Relaxed structures: GaVC2

Films of GaVC2 with (10-10) faces were cut to different thicknesses. Each has the bulk's composition, and bare surfaces. Indices refer to the conventional cell of the ordered crystal (P63mc). The in-plane lattice was held at the bulk's, and all atoms relaxed.

GaVC2 (P63mc), relaxed in PBE (GPAW):
{"group": "P6_3mc", "cell": {"a": 3.314, "c": 10.528}, "sites": [["C", "2a", 0, 0, 0.4886], ["C", "2b", "1/3", "2/3", 0.2604], ["Ga", "2a", 0, 0, 0.1928], ["V", "2b", "1/3", "2/3", 0.4342]]}

The (10-10) surface of GaVC2 (P63mc), 5.7 Å film, relaxed in PBE (GPAW):
16
Lattice="3.3142 0 0 0 10.5278 0 0 0 17.7597" pbc="T T F"
Ga 1.657 8.528 6.436
C 0 7.512 6.658
C 1.657 10.514 6.725
V 0 0.532 7.462
C 0 2.321 8.089
Ga 1.657 3.446 8.058
V 0 6.457 8.125
C 1.657 5.412 8.241
C 0 0.148 9.519
V 1.657 1.193 9.634
C 1.657 7.585 9.671
Ga 0 8.71 9.702
V 1.657 5.796 10.298
C 0 5.25 11.035
C 1.657 2.248 11.101
Ga 0 3.264 11.323

The (10-10) surface of GaVC2 (P63mc), 8.6 Å film, relaxed in PBE (GPAW):
24
Lattice="3.3142 0 0 0 10.5278 0 0 0 20.6154" pbc="T T F"
V 0 0.697 6.466
C 0 2.419 6.517
C 1.657 0.087 7.29
Ga 1.657 3.27 7.364
Ga 1.657 8.621 7.738
C 1.657 5.256 7.77
C 0 7.785 8.336
V 0 5.883 8.491
V 1.657 0.754 9.27
C 1.657 2.569 9.362
C 0 0.151 10.14
Ga 0 3.271 10.315
Ga 0 8.535 10.3
C 0 5.415 10.476
V 1.657 6.018 11.345
C 1.657 7.833 11.253
V 0 0.619 12.124
C 0 2.521 12.28
C 1.657 10.519 12.845
Ga 1.657 3.357 12.877
C 1.657 5.351 13.326
Ga 1.657 8.534 13.252
V 0 5.961 14.15
C 0 7.683 14.098

The (10-10) surface of GaVC2 (P63mc), 11.4 Å film, relaxed in PBE (GPAW):
32
Lattice="3.3142 0 0 0 10.5278 0 0 0 23.4712" pbc="T T F"
V 0 0.674 6.483
C 0 2.395 6.501
C 1.657 0.085 7.328
Ga 1.657 3.254 7.341
C 1.657 5.239 7.73
Ga 1.657 8.61 7.735
C 0 7.779 8.327
V 0 5.87 8.452
V 1.657 0.75 9.297
C 1.657 2.553 9.343
C 0 0.155 10.217
Ga 0 3.28 10.308
Ga 0 8.519 10.294
C 0 5.408 10.423
C 1.657 7.83 11.245
V 1.657 5.987 11.314
V 0 0.723 12.157
C 0 2.566 12.226
C 1.657 0.144 13.049
Ga 1.657 3.255 13.178
Ga 1.657 8.544 13.164
C 1.657 5.419 13.254
C 0 7.817 14.129
V 0 6.014 14.174
V 1.657 0.606 15.02
C 1.657 2.515 15.144
Ga 0 3.346 15.736
C 0 10.503 15.741
C 0 5.349 16.144
Ga 0 8.518 16.13
V 1.657 5.938 16.988
C 1.657 7.659 16.97

The (10-10) surface of GaVC2 (P63mc), 14.3 Å film, relaxed in PBE (GPAW):
40
Lattice="3.3142 0 0 0 10.5278 0 0 0 26.327" pbc="T T F"
V 0 0.659 6.485
C 0 2.38 6.49
C 1.657 0.076 7.335
Ga 1.657 3.243 7.326
C 1.657 5.227 7.71
Ga 1.657 8.598 7.728
C 0 7.771 8.318
V 0 5.861 8.43
V 1.657 0.74 9.302
C 1.657 2.541 9.329
C 0 0.151 10.236
Ga 0 3.272 10.292
Ga 0 8.512 10.287
C 0 5.398 10.398
C 1.657 7.828 11.238
V 1.657 5.981 11.29
V 0 0.731 12.17
C 0 2.559 12.21
C 1.657 0.156 13.109
Ga 1.657 3.274 13.174
C 1.657 5.42 13.218
Ga 1.657 8.538 13.153
C 0 7.823 14.117
V 0 5.995 14.157
V 1.657 0.718 15.037
C 1.657 2.564 15.089
C 0 0.134 15.93
Ga 0 3.248 16.04
Ga 0 8.536 16.035
C 0 5.415 16.091
V 1.657 6.004 17.025
C 1.657 7.805 16.998
V 0 0.597 17.897
C 0 2.507 18.009
Ga 1.657 3.335 18.599
C 1.657 10.491 18.617
C 1.657 5.34 18.992
Ga 1.657 8.507 19.001
V 0 5.923 19.842
C 0 7.644 19.837
